Relaxed structures: Sn2PtSe6

In Sn2PtSe6, one Sn atom in 8 was replaced by Al, Ga or Hf. All runs used one cell of 36 atoms, in which the atoms and the lattice relaxed.

Al substituting for Sn in Sn2PtSe6 (P-3m1), 1 in 8, spin-polarized, relaxed in PBE+D3(BJ) (VASP):
{"group": "P3m1", "cell": {"a": 7.627, "c": 16.388}, "sites": [["Al", "1a", 0, 0, 0.6811], ["Pt", "1a", 0, 0, 0.9979], ["Pt", "3d", 0.0005, 0.5003, 0.9973], ["Se", "1b", "1/3", "2/3", 0.2234], ["Se", "1b", "1/3", "2/3", 0.584], ["Se", "1b", "1/3", "2/3", 0.9203], ["Se", "1c", "2/3", "1/3", 0.0739], ["Se", "1c", "2/3", "1/3", 0.419], ["Se", "1c", "2/3", "1/3", 0.7791], ["Se", "3d", 0.1596, 0.3192, 0.7745], ["Se", "3d", 0.1663, 0.3326, 0.4186], ["Se", "3d", 0.1669, 0.3339, 0.0742], ["Se", "3d", 0.3188, 0.1594, 0.5891], ["Se", "3d", 0.3326, 0.1663, 0.9209], ["Se", "3d", 0.3336, 0.1668, 0.2229], ["Sn", "1a", 0, 0, 0.3208], ["Sn", "3d", 0, 0.5, 0.681], ["Sn", "3d", 0.5003, 0.0006, 0.3216]]}

Ga substituting for Sn in Sn2PtSe6 (P-3m1), 1 in 8, spin-polarized, relaxed in PBE+D3(BJ) (VASP):
{"group": "P3m1", "cell": {"a": 7.639, "c": 16.339}, "sites": [["Ga", "1a", 0, 0, 0.6807], ["Pt", "1a", 0, 0, 0.9979], ["Pt", "3d", 0.0003, 0.5002, 0.9974], ["Se", "1b", "1/3", "2/3", 0.2234], ["Se", "1b", "1/3", "2/3", 0.5835], ["Se", "1b", "1/3", "2/3", 0.9199], ["Se", "1c", "2/3", "1/3", 0.0741], ["Se", "1c", "2/3", "1/3", 0.4195], ["Se", "1c", "2/3", "1/3", 0.7793], ["Se", "3d", 0.1618, 0.3236, 0.7755], ["Se", "3d", 0.1662, 0.3324, 0.4188], ["Se", "3d", 0.1669, 0.3339, 0.0743], ["Se", "3d", 0.3234, 0.1617, 0.5879], ["Se", "3d", 0.3327, 0.1663, 0.9209], ["Se", "3d", 0.3338, 0.1669, 0.2228], ["Sn", "1a", 0, 0, 0.3207], ["Sn", "3d", 0.0001, 0.5, 0.681], ["Sn", "3d", 0.5003, 0.0005, 0.3217]]}

Hf substituting for Sn in Sn2PtSe6 (P-3m1), 1 in 8, relaxed in PBE+D3(BJ) (VASP):
{"group": "P3m1", "cell": {"a": 7.642, "c": 16.656}, "sites": [["Hf", "1a", 0, 0, 0.6779], ["Pt", "1a", 0, 0, 0.0003], ["Pt", "3d", 0.0004, 0.5002, 0.0004], ["Se", "1b", "1/3", "2/3", 0.2231], ["Se", "1b", "1/3", "2/3", 0.5854], ["Se", "1b", "1/3", "2/3", 0.925], ["Se", "1c", "2/3", "1/3", 0.0762], ["Se", "1c", "2/3", "1/3", 0.4147], ["Se", "1c", "2/3", "1/3", 0.7778], ["Se", "3d", 0.1617, 0.3234, 0.7756], ["Se", "3d", 0.1668, 0.3336, 0.0755], ["Se", "3d", 0.1672, 0.3345, 0.4152], ["Se", "3d", 0.3276, 0.1638, 0.585], ["Se", "3d", 0.3319, 0.1659, 0.2228], ["Se", "3d", 0.3337, 0.1668, 0.9251], ["Sn", "1a", 0, 0, 0.32], ["Sn", "3d", 0.5, 0, 0.681], ["Sn", "3d", 0.5003, 0.0007, 0.3191]]}
